BaPbBiTaO6 (Cm)

BaPbBiTaO6 was modelled from Ba2BiTaO6 (C2/m) by replacing 50% of the Ba by Sr in an ordered pattern, then replacing Sr by Pb.

We optimised the atoms and lattice with plane-wave r2SCAN in our DFT code, keeping the symmetry. We then ran G0W0@HSE06 (VASP) on the result. For comparison we relaxed it with PBEsol (our DFT code).

Computing times, on virtual CPUs of a shared AMD EPYC server
Method | k-points | One run
r2SCAN (our DFT code) | 6×6×6 | 2.2 min on 1 CPU
PBEsol (our DFT code) | 6×6×6 | 77 s on 1 CPU
r2SCAN+rVV10 (our DFT code) | 6×6×6 | 71 s on 1 CPU
SCAN+rVV10 (VASP) | 6×6×6 | not given
HSE06 (our DFT code) | 4×4×4 | 76 s on 2 CPUs
G0W0@HSE06 (VASP) | 2×2×2 | not given
evGW0@PBEsol (VASP) | 2×2×2 | not given
One run is the wall time to compute the 10-atom cell from scratch, at fixed geometry with those k-points, plus any analysis of its bands, orbitals and charges, which differs between methods. Semilocal runs correct the energies, forces and stresses of HSE06 (our DFT code) for a coarse k-mesh, and a single run's time leaves them out.

The G0W0@HSE06 gap is rough, as its basis and k-mesh aren't fully converged. Spin-orbit coupling is left out of the properties listed below, though the crystal holds Bi and Pb. A review of the runs doubts the band gap and volume per atom from HSE06 (our DFT code), as this method may have relaxed the cell to another structure than the given one.

Property | r2SCAN | G0W0@HSE06 | PBEsol
Band gap (eV) | 2.69 | 3.19 | 2.26
Formation energy (eV/atom) | −2.331 | n/a | −2.199
Volume per atom (Å³) | 15.65 | n/a | 15.26
Bulk modulus (GPa) | n/a | n/a | 109

In r2SCAN the gap is indirect; the valence edge is mainly O p. The self-consistent evGW0@PBEsol in the program VASP gives a band gap of 2.81 eV. The hybrid LC-ωPBE+SOC in our DFT code has no result, as its relaxation didn't settle in 14 steps. The hybrid LC-ωPBE in the program VASP has no result, as its relaxation didn't settle in 14 steps.

At 0 K, r2SCAN finds no imaginary vibration at the zone centre, though the hybrid HSE06 in our DFT code finds a vibration that is very soft or unstable.

The crystal is monoclinic (Cm). Its primitive cell in POSCAR format:
BaPbBiTaO6
1.0
5.1093 -2.9749 -0.0415
5.1093 2.9749 -0.0415
-3.4822 0 5.1762
O Pb Ba Ta Bi
6 1 1 1 1
Direct
0.2788 0.2788 0.2223
0.7295 0.7295 0.8084
0.7948 0.3089 0.345
0.2193 0.6808 0.6904
0.6808 0.2193 0.6904
0.3089 0.7948 0.345
0.2418 0.2418 0.6846
0.7527 0.7527 0.2473
0.5027 0.5027 0.4976
0.9908 0.9908 0.969